Relaxed structures: YAu2

In YAu2, one Au atom in 18 was replaced by Zn, Cd or In. All runs used one cell of 27 atoms, in which the atoms and the lattice relaxed.

YAu2 (I4/mmm), relaxed in r2SCAN:
{"group": "I4/mmm", "cell": {"a": 3.725, "c": 9.016}, "sites": [["Au", "4e", 0, 0, 0.3349], ["Y", "2a", 0, 0, 0]]}

YAu2 (I4/mmm), relaxed in HSE06:
{"group": "I4/mmm", "cell": {"a": 3.721, "c": 9.042}, "sites": [["Au", "4e", 0, 0, 0.3346], ["Y", "2a", 0, 0, 0]]}

Zn substituting for Au in YAu2 (I4/mmm), 1 in 18, relaxed in r2SCAN:
{"group": "I4mm", "cell": {"a": 11.16, "c": 9.022}, "sites": [["Au", "2a", 0, 0, 0.3126], ["Au", "8c", 0.1585, 0.1585, 0.8352], ["Au", "8c", 0.1687, 0.1687, 0.5004], ["Au", "8d", 0, 0.3322, 0.0047], ["Au", "8d", 0, 0.3336, 0.335], ["Y", "2a", 0, 0, 0.649], ["Y", "8c", 0.1694, 0.1694, 0.1695], ["Y", "8d", 0, 0.3332, 0.6691], ["Zn", "2a", 0, 0, 0.9833]]}

Zn substituting for Au in YAu2 (I4/mmm), 1 in 18, relaxed in PBEsol:
{"group": "I4mm", "cell": {"a": 11.018, "c": 8.957}, "sites": [["Au", "2a", 0, 0, 0.9838], ["Au", "8c", 0.1596, 0.1596, 0.5025], ["Au", "8c", 0.1685, 0.1685, 0.1661], ["Au", "8d", 0, 0.332, 0.6698], ["Au", "8d", 0, 0.3339, 0.0021], ["Y", "2a", 0, 0, 0.3183], ["Y", "8c", 0.1691, 0.1691, 0.836], ["Y", "8d", 0, 0.3333, 0.3352], ["Zn", "2a", 0, 0, 0.6517]]}

Zn substituting for Au in YAu2 (I4/mmm), 1 in 18, relaxed in HSE06:
{"group": "I4mm", "cell": {"a": 11.144, "c": 9.055}, "sites": [["Au", "2a", 0, 0, 0.9826], ["Au", "8c", 0.1595, 0.1595, 0.5018], ["Au", "8c", 0.1685, 0.1685, 0.1666], ["Au", "8d", 0, 0.3319, 0.6706], ["Au", "8d", 0, 0.3339, 0.0017], ["Y", "2a", 0, 0, 0.3173], ["Y", "8c", 0.1694, 0.1694, 0.8362], ["Y", "8d", 0, 0.3332, 0.3353], ["Zn", "2a", 0, 0, 0.6514]]}

Cd substituting for Au in YAu2 (I4/mmm), 1 in 18, relaxed in r2SCAN:
{"group": "I4mm", "cell": {"a": 11.189, "c": 9.055}, "sites": [["Au", "2a", 0, 0, 0.9831], ["Au", "8c", 0.1629, 0.1629, 0.4996], ["Au", "8c", 0.1682, 0.1682, 0.1673], ["Au", "8d", 0, 0.3308, 0.6711], ["Au", "8d", 0, 0.3344, 0.0014], ["Cd", "2a", 0, 0, 0.6526], ["Y", "2a", 0, 0, 0.3149], ["Y", "8c", 0.1705, 0.1705, 0.8378], ["Y", "8d", 0, 0.3335, 0.3351]]}

Cd substituting for Au in YAu2 (I4/mmm), 1 in 18, relaxed in PBEsol:
{"group": "I4mm", "cell": {"a": 11.049, "c": 8.983}, "sites": [["Au", "2a", 0, 0, 0.9869], ["Au", "8c", 0.1637, 0.1637, 0.5003], ["Au", "8c", 0.1679, 0.1679, 0.1664], ["Au", "8d", 0, 0.3309, 0.6696], ["Au", "8d", 0, 0.3345, 0.0019], ["Cd", "2a", 0, 0, 0.6543], ["Y", "2a", 0, 0, 0.3175], ["Y", "8c", 0.1702, 0.1702, 0.8374], ["Y", "8d", 0, 0.3336, 0.3347]]}

Cd substituting for Au in YAu2 (I4/mmm), 1 in 18, relaxed in HSE06:
{"group": "I4mm", "cell": {"a": 11.174, "c": 9.084}, "sites": [["Au", "2a", 0, 0, 0.9857], ["Au", "8c", 0.1635, 0.1635, 0.4997], ["Au", "8c", 0.1681, 0.1681, 0.1669], ["Au", "8d", 0, 0.3309, 0.6705], ["Au", "8d", 0, 0.3344, 0.0015], ["Cd", "2a", 0, 0, 0.6537], ["Y", "2a", 0, 0, 0.3163], ["Y", "8c", 0.1704, 0.1704, 0.8378], ["Y", "8d", 0, 0.3335, 0.3348]]}

In substituting for Au in YAu2 (I4/mmm), 1 in 18, relaxed in r2SCAN:
{"group": "I4mm", "cell": {"a": 11.187, "c": 9.097}, "sites": [["Au", "2a", 0, 0, 0.318], ["Au", "8c", 0.163, 0.163, 0.8326], ["Au", "8c", 0.1701, 0.1701, 0.4999], ["Au", "8d", 0, 0.3323, 0.0058], ["Au", "8d", 0, 0.3352, 0.3356], ["In", "2a", 0, 0, 0.9804], ["Y", "2a", 0, 0, 0.6411], ["Y", "8c", 0.1706, 0.1706, 0.1723], ["Y", "8d", 0, 0.3333, 0.669]]}

In substituting for Au in YAu2 (I4/mmm), 1 in 18, relaxed in PBEsol:
{"group": "I4mm", "cell": {"a": 11.051, "c": 9.014}, "sites": [["Au", "2a", 0, 0, 0.3219], ["Au", "8c", 0.1638, 0.1638, 0.8335], ["Au", "8c", 0.1693, 0.1693, 0.499], ["Au", "8d", 0, 0.3319, 0.0039], ["Au", "8d", 0, 0.3352, 0.3359], ["In", "2a", 0, 0, 0.9832], ["Y", "2a", 0, 0, 0.6454], ["Y", "8c", 0.1706, 0.1706, 0.1718], ["Y", "8d", 0, 0.3336, 0.6682]]}

In substituting for Au in YAu2 (I4/mmm), 1 in 18, relaxed in HSE06:
{"group": "I4mm", "cell": {"a": 11.179, "c": 9.104}, "sites": [["Au", "2a", 0, 0, 0.9874], ["Au", "8c", 0.1633, 0.1633, 0.4997], ["Au", "8c", 0.1696, 0.1696, 0.1663], ["Au", "8d", 0, 0.3321, 0.6715], ["Au", "8d", 0, 0.3352, 0.0019], ["In", "2a", 0, 0, 0.6495], ["Y", "2a", 0, 0, 0.3109], ["Y", "8c", 0.1709, 0.1709, 0.8388], ["Y", "8d", 0, 0.3336, 0.3349]]}
